Relaxed structures: Sr2AlVO6

In Sr2AlVO6, every Sr atom was replaced by Ca or Ba. Each began in the structure of Sr2AlVO6, and the atoms and the lattice relaxed within its symmetry.

Sr2AlVO6 (Fm-3m), relaxed in N12 (VASP):
{"group": "Fm-3m", "cell": {"a": 7.545}, "sites": [["Al", "4a", 0, 0, 0], ["O", "24e", 0, 0, 0.2513], ["Sr", "8c", 0.25, 0.25, 0.25], ["V", "4b", 0, 0, 0.5]]}

Sr2AlVO6 (Fm-3m), relaxed in r2SCAN (VASP):
{"group": "Fm-3m", "cell": {"a": 7.598}, "sites": [["Al", "4a", 0, 0, 0], ["O", "24e", 0, 0, 0.2518], ["Sr", "8c", 0.25, 0.25, 0.25], ["V", "4b", 0, 0, 0.5]]}

Sr2AlVO6 (Fm-3m), relaxed in AM05 (SIESTA):
{"group": "Fm-3m", "cell": {"a": 7.587}, "sites": [["Al", "4a", 0, 0, 0], ["O", "24e", 0, 0, 0.2523], ["Sr", "8c", 0.25, 0.25, 0.25], ["V", "4b", 0, 0, 0.5]]}

Ca2AlVO6 (Fm-3m), unstable to distortion according to a learned potential, relaxed in N12 (VASP):
{"group": "Fm-3m", "cell": {"a": 7.403}, "sites": [["Al", "4a", 0, 0, 0], ["Ca", "8c", 0.25, 0.25, 0.25], ["O", "24e", 0, 0, 0.2502], ["V", "4b", 0, 0, 0.5]]}

Ca2AlVO6 (Fm-3m), unstable to distortion according to a learned potential, relaxed in r2SCAN (VASP):
{"group": "Fm-3m", "cell": {"a": 7.455}, "sites": [["Al", "4a", 0, 0, 0], ["Ca", "8c", 0.25, 0.25, 0.25], ["O", "24e", 0, 0, 0.2507], ["V", "4b", 0, 0, 0.5]]}

Ca2AlVO6 (Fm-3m), unstable to distortion according to a learned potential, relaxed in AM05 (SIESTA):
{"group": "Fm-3m", "cell": {"a": 7.452}, "sites": [["Al", "4a", 0, 0, 0], ["Ca", "8c", 0.25, 0.25, 0.25], ["O", "24e", 0, 0, 0.2512], ["V", "4b", 0, 0, 0.5]]}

Ba2AlVO6 (Fm-3m), relaxed in N12 (VASP):
{"group": "Fm-3m", "cell": {"a": 7.748}, "sites": [["Al", "4a", 0, 0, 0], ["Ba", "8c", 0.25, 0.25, 0.25], ["O", "24e", 0, 0, 0.2532], ["V", "4b", 0, 0, 0.5]]}

Ba2AlVO6 (Fm-3m), relaxed in r2SCAN (VASP):
{"group": "Fm-3m", "cell": {"a": 7.808}, "sites": [["Al", "4a", 0, 0, 0], ["Ba", "8c", 0.25, 0.25, 0.25], ["O", "24e", 0, 0, 0.2537], ["V", "4b", 0, 0, 0.5]]}

Ba2AlVO6 (Fm-3m), relaxed in AM05 (SIESTA):
{"group": "Fm-3m", "cell": {"a": 7.795}, "sites": [["Al", "4a", 0, 0, 0], ["Ba", "8c", 0.25, 0.25, 0.25], ["O", "24e", 0, 0, 0.2543], ["V", "4b", 0, 0, 0.5]]}

Ba2AlVO6 (Fm-3m), held on the lattice of Sr2AlVO6, relaxed in PBEsol (VASP):
{"group": "Fm-3m", "cell": {"a": 7.578}, "sites": [["Al", "4a", 0, 0, 0], ["Ba", "8c", 0.25, 0.25, 0.25], ["O", "24e", 0, 0, 0.2524], ["V", "4b", 0, 0, 0.5]]}

Ba2AlVO6 (Fm-3m), held on the lattice of Sr2AlVO6, relaxed in N12 (VASP):
{"group": "Fm-3m", "cell": {"a": 7.545}, "sites": [["Al", "4a", 0, 0, 0], ["Ba", "8c", 0.25, 0.25, 0.25], ["O", "24e", 0, 0, 0.2518], ["V", "4b", 0, 0, 0.5]]}

Ba2AlVO6 (Fm-3m), held on the lattice of Sr2AlVO6, relaxed in r2SCAN (VASP):
{"group": "Fm-3m", "cell": {"a": 7.598}, "sites": [["Al", "4a", 0, 0, 0], ["Ba", "8c", 0.25, 0.25, 0.25], ["O", "24e", 0, 0, 0.2523], ["V", "4b", 0, 0, 0.5]]}

Ba2AlVO6 (Fm-3m), held on the lattice of Sr2AlVO6, relaxed in AM05 (SIESTA):
{"group": "Fm-3m", "cell": {"a": 7.587}, "sites": [["Al", "4a", 0, 0, 0], ["Ba", "8c", 0.25, 0.25, 0.25], ["O", "24e", 0, 0, 0.2528], ["V", "4b", 0, 0, 0.5]]}
